Relaxed structures: RuSi

In RuSi, every Ru atom was replaced by W or Os. Each began in the structure of RuSi, and the atoms and the lattice relaxed within its symmetry.

RuSi (Pm-3m), relaxed in MS2 (VASP):
{"group": "Pm-3m", "cell": {"a": 2.91}, "sites": [["Ru", "1a", 0, 0, 0], ["Si", "1b", 0.5, 0.5, 0.5]]}

RuSi (Pm-3m), relaxed in optB88-vdW (CP2K):
{"group": "Pm-3m", "cell": {"a": 2.951}, "sites": [["Ru", "1a", 0, 0, 0], ["Si", "1b", 0.5, 0.5, 0.5]]}

WSi (Pm-3m), unstable to distortion according to a learned potential, relaxed in PBE (Quantum ESPRESSO):
{"group": "Pm-3m", "cell": {"a": 3.057}, "sites": [["Si", "1b", 0.5, 0.5, 0.5], ["W", "1a", 0, 0, 0]]}

WSi (Pm-3m), unstable to distortion according to a learned potential, relaxed in MS2 (VASP):
{"group": "Pm-3m", "cell": {"a": 3.025}, "sites": [["Si", "1b", 0.5, 0.5, 0.5], ["W", "1a", 0, 0, 0]]}

WSi (Pm-3m), unstable to distortion according to a learned potential, relaxed in optB88-vdW (CP2K):
{"group": "Pm-3m", "cell": {"a": 3.067}, "sites": [["Si", "1b", 0.5, 0.5, 0.5], ["W", "1a", 0, 0, 0]]}

OsSi (Pm-3m), relaxed in PBEsol (VASP):
{"group": "Pm-3m", "cell": {"a": 2.938}, "sites": [["Os", "1a", 0, 0, 0], ["Si", "1b", 0.5, 0.5, 0.5]]}

OsSi (Pm-3m), relaxed in MS2 (VASP):
{"group": "Pm-3m", "cell": {"a": 2.933}, "sites": [["Os", "1a", 0, 0, 0], ["Si", "1b", 0.5, 0.5, 0.5]]}

OsSi (Pm-3m), relaxed in optB88-vdW (CP2K):
{"group": "Pm-3m", "cell": {"a": 2.965}, "sites": [["Os", "1a", 0, 0, 0], ["Si", "1b", 0.5, 0.5, 0.5]]}

WSi (Pm-3m), held on the lattice of RuSi, relaxed in PBEsol (VASP):
{"group": "Pm-3m", "cell": {"a": 2.91}, "sites": [["Si", "1b", 0.5, 0.5, 0.5], ["W", "1a", 0, 0, 0]]}

WSi (Pm-3m), held on the lattice of RuSi, relaxed in PBE (Quantum ESPRESSO):
{"group": "Pm-3m", "cell": {"a": 2.935}, "sites": [["Si", "1b", 0.5, 0.5, 0.5], ["W", "1a", 0, 0, 0]]}

WSi (Pm-3m), held on the lattice of RuSi, relaxed in MS2 (VASP):
{"group": "Pm-3m", "cell": {"a": 2.91}, "sites": [["Si", "1b", 0.5, 0.5, 0.5], ["W", "1a", 0, 0, 0]]}

WSi (Pm-3m), held on the lattice of RuSi, relaxed in optB88-vdW (CP2K):
{"group": "Pm-3m", "cell": {"a": 2.951}, "sites": [["Si", "1b", 0.5, 0.5, 0.5], ["W", "1a", 0, 0, 0]]}
